Monoclinic HfZr3Ti2N6 from first principles

The starting structure is that of TiN (Fm-3m), with 1/2 of the Ti replaced by Zr and 1/6 of the Ti replaced by Hf in one ordered arrangement.

The DFT code relaxed the cell in PBEsol, with the DFT code's soft PAW datasets, plane waves to 420 eV, Gaussian smearing of 0.1 eV. A copy was also relaxed with the machine-learned potential PET-OMat-S and r2SCAN.

Computing times, on virtual CPUs of a shared Intel Xeon (Granite Rapids) server
Method | k-points | One run
PBEsol | 11×11×4 | 3.4 min on 2 CPUs
r2SCAN | 11×11×4 | 2.7 min on 2 CPUs
PET-OMat-S | n/a | under 1 s on 1 CPU
One run is the wall time to compute the 12-atom cell from scratch, at fixed geometry with those k-points, plus any analysis of its bands, orbitals and charges, which differs between methods.

The density of states is a broadened average over interpolated bands, and can be 20% or more from the value at the Fermi level itself. The k-mesh alone can make changes of about 3% in the density of states, so its trend here is hardly resolved.

Property | PBEsol | PET-OMat-S | r2SCAN
Formation energy (eV/atom) | −1.878 | −1.769 | −1.894
Volume per atom (Å³) | 10.95 | 11.29 | 11.19
Bulk modulus (GPa) | 270 | 239 | n/a
Density of states within 0.4 eV of E_F (states/eV per atom) | 0.37 | n/a | 0.38
Shear modulus (GPa) | 169 | 135 | n/a

It has no band gap in PBEsol, and the states at the Fermi level are mainly Ti d and Zr d.

At 0 K, PET-OMat-S finds no imaginary vibration in a supercell of 48 atoms.

The crystal is monoclinic (Cm). Its primitive cell in POSCAR format:
HfZr3Ti2N6
1.0
-1.5718 5.1972 0
1.5718 5.1972 0
0 -3.7802 -8.0427
N Ti Zr Hf
6 2 3 1
Direct
0.6717 0.6717 0.5863
0.9996 0.9996 0.2474
0.6568 0.6568 0.0777
0.3402 0.3402 0.9134
0.9929 0.9929 0.7502
0.3384 0.3384 0.4248
0.9971 0.9971 0.9934
0.3356 0.3356 0.6734
0.6674 0.6674 0.333
0.3323 0.3323 0.1615
0.667 0.667 0.8341
0.0011 0.0011 0.5047